Relaxed structures: LaY5N6

In LaY5N6, one La atom in 4 was replaced by Sc, Ba or Gd. All runs used one cell of 48 atoms, in which the atoms and the lattice relaxed.

LaY5N6 (C2/m), relaxed in PBEsol:
{"group": "C2/m", "cell": {"a": 6.037, "b": 10.458, "c": 6.03, "beta": 109.48}, "sites": [["La", "2a", 0, 0, 0], ["N", "4i", 0.2414, 0.5, 0.255], ["N", "8j", 0.2432, 0.3282, 0.7452], ["Y", "2d", 0, 0.5, 0.5], ["Y", "4g", 0, 0.3335, 0], ["Y", "4h", 0, 0.1682, 0.5]]}

Sc substituting for La in LaY5N6 (C2/m), 1 in 4, relaxed in PBEsol:
{"group": "C2/m", "cell": {"a": 15.091, "b": 10.389, "c": 11.482, "beta": 128.5}, "sites": [["La", "2d", 0, 0.5, 0.5], ["La", "4i", 0.2498, 0, 0.7493], ["N", "4i", 0.0563, 0.5, 0.1852], ["N", "4i", 0.0565, 0, 0.6841], ["N", "4i", 0.1824, 0, 0.062], ["N", "4i", 0.1924, 0.5, 0.5635], ["N", "8j", 0.061, 0.162, 0.1814], ["N", "8j", 0.0648, 0.3286, 0.6936], ["N", "8j", 0.185, 0.3288, 0.0575], ["N", "8j", 0.186, 0.1732, 0.5577], ["Sc", "2a", 0, 0, 0], ["Y", "4g", 0, 0.3292, 0], ["Y", "4h", 0, 0.1671, 0.5], ["Y", "4i", 0.1231, 0, 0.3691], ["Y", "4i", 0.1252, 0.5, 0.8755], ["Y", "8j", 0.1234, 0.166, 0.8765], ["Y", "8j", 0.1252, 0.3318, 0.3749], ["Y", "8j", 0.2467, 0.1645, 0.2461]]}

Sc substituting for La in LaY5N6 (C2/m), 1 in 4, relaxed in r2SCAN:
{"group": "C2/m", "cell": {"a": 15.217, "b": 10.474, "c": 11.577, "beta": 128.5}, "sites": [["La", "2d", 0, 0.5, 0.5], ["La", "4i", 0.2497, 0, 0.7492], ["N", "4i", 0.0563, 0.5, 0.1853], ["N", "4i", 0.0563, 0, 0.6839], ["N", "4i", 0.1824, 0, 0.062], ["N", "4i", 0.1927, 0.5, 0.5636], ["N", "8j", 0.0611, 0.162, 0.1812], ["N", "8j", 0.0648, 0.3285, 0.6937], ["N", "8j", 0.1849, 0.3286, 0.0574], ["N", "8j", 0.186, 0.1735, 0.5576], ["Sc", "2a", 0, 0, 0], ["Y", "4g", 0, 0.3291, 0], ["Y", "4h", 0, 0.167, 0.5], ["Y", "4i", 0.1229, 0, 0.3686], ["Y", "4i", 0.1246, 0.5, 0.8753], ["Y", "8j", 0.1233, 0.1663, 0.8766], ["Y", "8j", 0.1255, 0.3317, 0.3756], ["Y", "8j", 0.2465, 0.1643, 0.2456]]}

Ba substituting for La in LaY5N6 (C2/m), 1 in 4, relaxed in PBEsol:
{"group": "C2/m", "cell": {"a": 15.196, "b": 10.492, "c": 11.576, "beta": 128.4}, "sites": [["Ba", "2a", 0, 0, 0], ["La", "2d", 0, 0.5, 0.5], ["La", "4i", 0.2499, 0, 0.7501], ["N", "4i", 0.0577, 0, 0.6861], ["N", "4i", 0.0577, 0.5, 0.1845], ["N", "4i", 0.195, 0.5, 0.5694], ["N", "4i", 0.2014, 0, 0.0669], ["N", "8j", 0.0645, 0.3281, 0.6906], ["N", "8j", 0.0674, 0.1794, 0.2009], ["N", "8j", 0.1842, 0.3263, 0.0579], ["N", "8j", 0.1847, 0.1705, 0.5586], ["Y", "4g", 0, 0.3333, 0], ["Y", "4h", 0, 0.1671, 0.5], ["Y", "4i", 0.1241, 0.5, 0.8744], ["Y", "4i", 0.1249, 0, 0.3751], ["Y", "8j", 0.1245, 0.1686, 0.8746], ["Y", "8j", 0.1254, 0.3317, 0.376], ["Y", "8j", 0.2498, 0.1671, 0.2495]]}

Ba substituting for La in LaY5N6 (C2/m), 1 in 4, relaxed in r2SCAN:
{"group": "C2/m", "cell": {"a": 15.314, "b": 10.588, "c": 11.674, "beta": 128.38}, "sites": [["Ba", "2a", 0, 0, 0], ["La", "2d", 0, 0.5, 0.5], ["La", "4i", 0.25, 0, 0.7501], ["N", "4i", 0.0574, 0, 0.6859], ["N", "4i", 0.0575, 0.5, 0.1844], ["N", "4i", 0.1955, 0.5, 0.5702], ["N", "4i", 0.2017, 0, 0.0669], ["N", "8j", 0.0646, 0.3278, 0.6906], ["N", "8j", 0.0676, 0.1798, 0.2012], ["N", "8j", 0.184, 0.3261, 0.0577], ["N", "8j", 0.1846, 0.1706, 0.5586], ["Y", "4g", 0, 0.3331, 0], ["Y", "4h", 0, 0.1671, 0.5], ["Y", "4i", 0.1242, 0.5, 0.8745], ["Y", "4i", 0.1249, 0, 0.375], ["Y", "8j", 0.1244, 0.1691, 0.8745], ["Y", "8j", 0.1253, 0.3311, 0.3757], ["Y", "8j", 0.2497, 0.167, 0.2497]]}

Gd substituting for La in LaY5N6 (C2/m), 1 in 4, spin-polarized, relaxed in PBEsol:
{"group": "C2/m", "cell": {"a": 15.139, "b": 10.425, "c": 11.516, "beta": 128.48}, "sites": [["Gd", "2a", 0, 0, 0], ["La", "2d", 0, 0.5, 0.5], ["La", "4i", 0.2499, 0, 0.7497], ["N", "4i", 0.0566, 0.5, 0.1848], ["N", "4i", 0.0568, 0, 0.6841], ["N", "4i", 0.1881, 0, 0.064], ["N", "4i", 0.1926, 0.5, 0.5644], ["N", "8j", 0.063, 0.1673, 0.1872], ["N", "8j", 0.0648, 0.3284, 0.6928], ["N", "8j", 0.1853, 0.3286, 0.0577], ["N", "8j", 0.1856, 0.1725, 0.5578], ["Y", "4g", 0, 0.3317, 0], ["Y", "4h", 0, 0.1667, 0.5], ["Y", "4i", 0.1242, 0, 0.3726], ["Y", "4i", 0.1253, 0.5, 0.8753], ["Y", "8j", 0.1243, 0.1672, 0.8757], ["Y", "8j", 0.125, 0.3316, 0.3747], ["Y", "8j", 0.2486, 0.1656, 0.2484]]}

Gd substituting for La in LaY5N6 (C2/m), 1 in 4, spin-polarized, relaxed in r2SCAN:
{"group": "C2/m", "cell": {"a": 15.265, "b": 10.513, "c": 11.613, "beta": 128.47}, "sites": [["Gd", "2a", 0, 0, 0], ["La", "2d", 0, 0.5, 0.5], ["La", "4i", 0.2499, 0, 0.7496], ["N", "4i", 0.0564, 0.5, 0.1847], ["N", "4i", 0.0565, 0, 0.684], ["N", "4i", 0.1885, 0, 0.0641], ["N", "4i", 0.1929, 0.5, 0.5646], ["N", "8j", 0.0631, 0.1675, 0.1874], ["N", "8j", 0.0648, 0.3282, 0.6929], ["N", "8j", 0.1851, 0.3284, 0.0577], ["N", "8j", 0.1856, 0.1727, 0.5577], ["Y", "4g", 0, 0.3318, 0], ["Y", "4h", 0, 0.1666, 0.5], ["Y", "4i", 0.1242, 0, 0.3724], ["Y", "4i", 0.1251, 0.5, 0.8752], ["Y", "8j", 0.1243, 0.1676, 0.8757], ["Y", "8j", 0.1251, 0.3314, 0.375], ["Y", "8j", 0.2486, 0.1655, 0.2482]]}
